Relaxed structures: Ga4S3Te3

Hydrostatic pressure was applied to Ga4S3Te3. The atoms and the lattice relaxed at each pressure.

Ga4S3Te3 (Immm), unstable to distortion according to a learned potential, relaxed in r2SCAN (VASP):
{"group": "Immm", "cell": {"a": 3.832, "b": 5.587, "c": 20.835}, "sites": [["Ga", "4j", 0, 0.5, 0.0951], ["Ga", "4j", 0, 0.5, 0.3091], ["S", "2c", 0, 0, 0.5], ["S", "4i", 0, 0, 0.1209], ["Te", "2b", 0, 0.5, 0.5], ["Te", "4i", 0, 0, 0.3029]]}

Ga4S3Te3 (Immm), at 1 GPa, relaxed in r2SCAN (VASP):
{"group": "Immm", "cell": {"a": 3.786, "b": 5.626, "c": 20.552}, "sites": [["Ga", "4j", 0, 0.5, 0.0939], ["Ga", "4j", 0, 0.5, 0.3079], ["S", "2c", 0, 0, 0.5], ["S", "4i", 0, 0, 0.1198], ["Te", "2b", 0, 0.5, 0.5], ["Te", "4i", 0, 0, 0.3028]]}

Ga4S3Te3 (Immm), at 1 GPa, relaxed in LDA (VASP):
{"group": "Immm", "cell": {"a": 3.708, "b": 5.577, "c": 20.054}, "sites": [["Ga", "4j", 0, 0.5, 0.0928], ["Ga", "4j", 0, 0.5, 0.3081], ["S", "2c", 0, 0, 0.5], ["S", "4i", 0, 0, 0.1143], ["Te", "2b", 0, 0.5, 0.5], ["Te", "4i", 0, 0, 0.3023]]}

Ga4S3Te3 (Immm), at 2 GPa, relaxed in r2SCAN (VASP):
{"group": "Immm", "cell": {"a": 3.754, "b": 5.629, "c": 20.382}, "sites": [["Ga", "4j", 0, 0.5, 0.0933], ["Ga", "4j", 0, 0.5, 0.3074], ["S", "2c", 0, 0, 0.5], ["S", "4i", 0, 0, 0.1188], ["Te", "2b", 0, 0.5, 0.5], ["Te", "4i", 0, 0, 0.3028]]}

Ga4S3Te3 (Immm), at 4 GPa, relaxed in r2SCAN (VASP):
{"group": "Immm", "cell": {"a": 3.719, "b": 5.583, "c": 20.187}, "sites": [["Ga", "4j", 0, 0.5, 0.0929], ["Ga", "4j", 0, 0.5, 0.3071], ["S", "2c", 0, 0, 0.5], ["S", "4i", 0, 0, 0.1177], ["Te", "2b", 0, 0.5, 0.5], ["Te", "4i", 0, 0, 0.3028]]}

Ga4S3Te3 (Immm), at 4 GPa, relaxed in LDA (VASP):
{"group": "Immm", "cell": {"a": 3.658, "b": 5.504, "c": 19.845}, "sites": [["Ga", "4j", 0, 0.5, 0.0924], ["Ga", "4j", 0, 0.5, 0.3075], ["S", "2c", 0, 0, 0.5], ["S", "4i", 0, 0, 0.114], ["Te", "2b", 0, 0.5, 0.5], ["Te", "4i", 0, 0, 0.3024]]}
